Monoclinic Mg3Cd4SeTe6 from first principles

The starting structure is that of CdTe (F-43m), with 3/7 of the Cd replaced by Mg and 1/7 of the Te replaced by Se in one ordered arrangement.

We optimised the atoms and lattice with plane-wave PBEsol in GPAW, keeping the symmetry. We then ran the hybrid HSE06@PBE (GPAW) on the result. For comparison we relaxed it with the machine-learned potential PET-OMat-S.

Computing times, on virtual CPUs of a shared server
Method | k-points | One run
PBEsol (GPAW) | 6×6×2 | 9.2 min on 8 CPUs
LAK (VASP) | 6×6×2 | not given
HSE06@PBE (GPAW) | 4×4×1 | 6.6 min on 6 CPUs
PET-OMat-S | n/a | under 1 s on 1 CPU
One run is the wall time to compute the 14-atom cell from scratch, at fixed geometry with those k-points, plus any analysis of its bands, orbitals and charges, which differs between methods.

Spin-orbit coupling is left out of the properties listed below, though the crystal holds Te.

data_Mg3Cd4SeTe6
_symmetry_space_group_name_H-M 'Cm'
_symmetry_Int_Tables_number 8
_cell_length_a 14.985
_cell_length_b 4.53
_cell_length_c 13.535
_cell_angle_alpha 90
_cell_angle_beta 95.69
_cell_angle_gamma 90
loop_
_atom_site_label
_atom_site_fract_x
_atom_site_fract_y
_atom_site_fract_z
Mg1 0.8588 0 0.4232
Mg2 0.4276 0 0.7142
Mg3 0.718 0 0.8701
Se1 0.8196 0 0.0353
Cd1 0.99 0 0.9996
Cd2 0.2873 0 0.1312
Cd3 0.575 0 0.2855
Cd4 0.1442 0 0.5772
Te1 0.5345 0 0.8937
Te2 0.1081 0 0.1739
Te3 0.3926 0 0.3143
Te4 0.6815 0 0.4668
Te5 0.962 0 0.6055
Te6 0.2507 0 0.7595

At 0 K, PET-OMat-S finds no imaginary vibration in a supercell of 56 atoms.

Band gap (eV): PBEsol gives 1.20, HSE06@PBE gives 2.02
Formation energy (eV/atom): PBEsol gives −0.596, PET-OMat-S gives −0.667
Volume per atom (Å³): PBEsol gives 32.65, PET-OMat-S gives 34.50
Bulk modulus (GPa): PET-OMat-S gives 35

In PBEsol the gap is direct; the valence edge is mainly Te p; the conduction edge is mainly Te s and Cd s. Local-orbital PBE+D3(BJ) in the program CP2K has no result, as it failed a test of convergence.